Crystal record: LaSnSbO6 (P312)

The starting structure is a calculated one, made by putting other elements into a structure from the Materials Project or the Crystallography Open Database and relaxing it with the learned potential PET-OMat.

r2SCAN: meta-GGA DFT (VASP), gave the structure
HSE06: hybrid DFT (VASP), at the r2SCAN geometry
PBEsol: plane-wave DFT (VASP), relaxed for itself
MACE-MPA-0: machine-learned potential, relaxed for itself

Computing times, on virtual CPUs of a shared Intel Xeon server
Method | k-points | One run
r2SCAN (VASP) | 6×6×5 | not given
r2SCAN (GPAW) | 6×6×5 | 6 min on 4 CPUs
PBEsol (VASP) | 6×6×5 | not given
HSE06 (VASP) | 3×3×3 | not given
MACE-MPA-0 | n/a | under 1 s on 1 CPU
One run is the wall time to compute the 9-atom cell from scratch, at fixed geometry with those k-points, plus any analysis of its bands, orbitals and charges, which differs between methods.

Spin-orbit coupling is left out of the properties listed below, though the crystal holds Sb.

Band gap (eV): r2SCAN gives 3.95, HSE06 gives 5.01, PBEsol gives 3.20
Formation energy (eV/atom): r2SCAN gives −2.413, PBEsol gives −2.252, MACE-MPA-0 gives −2.328
Volume per atom (Å³): r2SCAN gives 14.30, PBEsol gives 14.23, MACE-MPA-0 gives 14.61
Mean static permittivity: PBEsol gives 14.2
Bulk modulus (GPa): PBEsol gives 137, MACE-MPA-0 gives 124
Harmonic-mean electron mass (m_e): r2SCAN gives 0.458, PBEsol gives 0.450
Long-wavelength refractive index: PBEsol gives 2.00

In r2SCAN the gap is indirect; the valence edge is mainly O p; the conduction edge is mainly O p, O s and Sb s.

At 0 K, PBEsol finds no imaginary vibration at the zone centre.

data_LaSnSbO6
_symmetry_space_group_name_H-M 'P312'
_symmetry_Int_Tables_number 149
_cell_length_a 5.347
_cell_length_b 5.347
_cell_length_c 5.199
_cell_angle_alpha 90
_cell_angle_beta 90
_cell_angle_gamma 120
loop_
_atom_site_label
_atom_site_fract_x
_atom_site_fract_y
_atom_site_fract_z
O1 0.3727 0.0109 0.2854
Sn1 0.3333 0.6667 0.5
Sb1 0.6667 0.3333 0.5
La1 0 0 0

La has 6 O at 2.46 Å; Sn has 6 O at 2.07 Å; Sb has 6 O at 1.99 Å.